Relaxed structures: MnCoAl2

Biaxial strain was applied to MnCoAl2 in the (110) plane. Positive strain is tensile. Indices refer to the conventional cell of the ordered crystal (P4/mmm). On the cubic axes of the simpler crystal in which Mn and Co aren't told apart, (110) is of the type {100}. The atoms and the rest of the lattice relaxed, so that the only stress is the imposed one.

MnCoAl2 (P4/mmm), -2.4% biaxial strain in the (110) plane, spin-polarized, relaxed in PBEsol:
{"group": "Cmmm", "cell": {"a": 5.625, "b": 5.902, "c": 2.767}, "sites": [["Al", "4f", 0.25, 0.25, 0.5], ["Co", "2b", 0, 0.5, 0], ["Mn", "2a", 0, 0, 0]]}

MnCoAl2 (P4/mmm), -1.2% biaxial strain in the (110) plane, spin-polarized, relaxed in PBEsol:
{"group": "Cmmm", "cell": {"a": 5.694, "b": 5.829, "c": 2.801}, "sites": [["Al", "4f", 0.25, 0.25, 0.5], ["Co", "2b", 0, 0.5, 0], ["Mn", "2a", 0, 0, 0]]}

MnCoAl2 (P4/mmm), +1.2% biaxial strain in the (110) plane, spin-polarized, relaxed in PBEsol:
{"group": "Cmmm", "cell": {"a": 5.699, "b": 5.832, "c": 2.869}, "sites": [["Al", "4f", 0.25, 0.25, 0.5], ["Co", "2b", 0, 0.5, 0], ["Mn", "2a", 0, 0, 0]]}

MnCoAl2 (P4/mmm), +2.4% biaxial strain in the (110) plane, spin-polarized, relaxed in PBEsol:
{"group": "Cmmm", "cell": {"a": 5.634, "b": 5.901, "c": 2.903}, "sites": [["Al", "4f", 0.25, 0.25, 0.5], ["Co", "2b", 0, 0.5, 0], ["Mn", "2a", 0, 0, 0]]}

MnCoAl2 (P4/mmm), +2.4% biaxial strain in the (110) plane, other dimensions held, spin-polarized, relaxed in PBEsol:
{"group": "Cmmm", "cell": {"a": 5.763, "b": 5.901, "c": 2.903}, "sites": [["Al", "4f", 0.25, 0.25, 0.5], ["Co", "2b", 0, 0.5, 0], ["Mn", "2a", 0, 0, 0]]}
